Magnetic moments of TmSc2CoGe3 (C2/m)

The starting structure is that of Sc3NiSi3 (C2/m), with the Sc on one of its sites replaced by Tm, Ni replaced by Co, and Si replaced by Ge.

Method
VASP relaxed the atoms and the lattice in PBE, with PBE PAW potentials (Sc_sv, Co, Ge_d, Tm_3), a 520 eV cutoff, Gaussian smearing of 0.1 eV and 7×7×2 k-points along the computed cell's own vectors. The spins are collinear and spin–orbit coupling is left out, so no moment has an orbital part. An atom's moment is the part within a sphere round it, so the atoms' moments needn't add up to the cell's.

Computing times, on virtual CPUs of a shared Intel Xeon server
Method | k-points | Work | Runs | Total CPU time
PBE (VASP) | 7×7×2 | 1 cell of 14 atoms, relaxed | 5 | 7.9 h
A total includes any relaxation, mostly from another method's geometry, and further runs for band edges, spin states, other properties or references, whose cells and meshes can differ.

The 4f electrons of Tm are frozen in the core, as in Tm³⁺, so no computed moment includes theirs. By Hund's rules the free ion has 7 μB, from spin and orbit together, and a crystal's field can lower that. The PBE formation energy is against the pure elements, each relaxed by the same method, and has no fitted corrections. In a test on known compounds, such values lay typically 0.05 eV per atom from measured enthalpies, and over 0.18 in one case of ten. It doesn't show whether the crystal is stable against other compounds.

Results
Net spin moment of the 14-atom cell, without the 4f electrons of Tm: PBE gives 0.00 μB
Formation energy: PBE gives −0.770 eV/atom
Volume: PBE gives 18.50 Å³ per atom

In PBE the state given has no atom with a moment of 0.1 μB or more, and no gap or one of under 0.1 eV. Its spins started with sizes of 2.5 μB on Co. The crystal was first relaxed from a start with parallel spins, and two other patterns of signs were then tried at that geometry. Both ended with much the same moments as the first. An order that wasn't tried may lie lower. The relaxation kept the symmetry of the atoms and their starting spins. Any distortions of under 0.02 Å were then averaged out.

Structure
The crystal is monoclinic, C2/m (No. 12), with a = 10.256 Å, b = 4.066 Å, c = 13.174 Å, β = 109.4°. These and the sites are of the conventional cell, and the computed one has 14 atoms.

Element | Site | Position | Spin moment in PBE, without the 4f electrons of Tm (μB)
Sc | 4i | 0.4075, 0, 0.0820 | 0.00
Sc | 4i | 0.5318, 0, 0.3839 | 0.00
Co | 4i | 0.2454, 0, 0.4139 | 0.00
Ge | 4i | 0.0426, 0, 0.2432 | 0.00
Ge | 4i | 0.1348, 0, 0.5474 | 0.00
Ge | 4i | 0.1290, 0, 0.0705 | 0.00
Tm | 4i | 0.7463, 0, 0.2272 | 0.00